Relaxed structures: FeIr2Zn

In FeIr2Zn, one Ir atom in 16 was replaced by Mn, Ni or Pt. All runs used one cell of 32 atoms, in which the atoms and the lattice relaxed.

FeIr2Zn (P4/mmm), spin-polarized, relaxed in PBEsol:
{"group": "P4/mmm", "cell": {"a": 2.714, "c": 7.113}, "sites": [["Fe", "1a", 0, 0, 0], ["Ir", "2h", 0.5, 0.5, 0.2354], ["Zn", "1b", 0, 0, 0.5]]}

Mn substituting for Ir in FeIr2Zn (P4/mmm), 1 in 16, spin-polarized, relaxed in PBEsol:
32
Lattice="-5.415 5.415 0 5.4111 5.4111 0 -5.4131 0.0019 -7.1232" pbc="T T T"
Fe -2.718 5.424 -7.121
Fe -5.406 8.112 -7.121
Ir -1.355 4.06 -5.459
Ir -4.06 1.355 -5.446
Mn -6.768 4.062 -5.441
Ir -4.103 4.064 -5.444
Ir -6.766 6.727 -5.444
Ir -4.062 6.768 -5.444
Ir -1.359 6.808 -5.444
Ir -4.022 9.471 -5.444
Zn -2.703 2.712 -3.567
Zn -0.009 2.715 -3.567
Zn -5.414 5.416 -3.558
Zn -2.7 5.406 -3.567
Zn -0.007 5.408 -3.567
Zn 2.701 5.416 -3.558
Zn -2.71 8.12 -3.558
Zn 0.001 8.116 -3.558
Ir -1.354 1.36 -1.674
Ir -4.055 4.061 -1.674
Ir 1.345 4.059 -1.674
Ir -4.062 6.768 -1.689
Ir -1.356 6.76 -1.674
Ir 1.351 6.766 -1.685
Ir -1.357 9.473 -1.686
Ir -1.355 4.06 -1.632
Fe 0.004 2.702 -0.002
Fe -5.407 5.423 -0.005
Fe -2.713 5.419 -0.002
Fe 0.016 5.431 -0.005
Fe -2.717 8.113 -0.005
Fe 2.685 8.1 -0.005

Ni substituting for Ir in FeIr2Zn (P4/mmm), 1 in 16, spin-polarized, relaxed in PBEsol:
{"group": "I4mm", "cell": {"a": 7.656, "c": 14.193}, "sites": [["Fe", "8d", 0, 0.2479, 0.2505], ["Fe", "8d", 0, 0.2499, 0.7499], ["Ir", "2a", 0, 0, 0.1331], ["Ir", "2a", 0, 0, 0.6316], ["Ir", "2a", 0, 0, 0.868], ["Ir", "4b", 0, 0.5, 0.1328], ["Ir", "4b", 0, 0.5, 0.3672], ["Ir", "8c", 0.2473, 0.2473, 0.3682], ["Ir", "8c", 0.2496, 0.2496, 0.1321], ["Ni", "2a", 0, 0, 0.3702], ["Zn", "8d", 0, 0.2474, 0.4988], ["Zn", "8d", 0, 0.251, 0.9997]]}

Pt substituting for Ir in FeIr2Zn (P4/mmm), 1 in 16, spin-polarized, relaxed in PBEsol:
{"group": "I4mm", "cell": {"a": 7.701, "c": 14.192}, "sites": [["Fe", "8d", 0, 0.2514, 0.0007], ["Fe", "8d", 0, 0.2541, 0.5007], ["Ir", "2a", 0, 0, 0.1181], ["Ir", "2a", 0, 0, 0.6156], ["Ir", "2a", 0, 0, 0.8838], ["Ir", "4b", 0, 0.5, 0.1184], ["Ir", "4b", 0, 0.5, 0.3816], ["Ir", "8c", 0.2484, 0.2484, 0.8821], ["Ir", "8c", 0.2496, 0.2496, 0.6182], ["Pt", "2a", 0, 0, 0.377], ["Zn", "8d", 0, 0.2484, 0.75], ["Zn", "8d", 0, 0.2516, 0.2497]]}
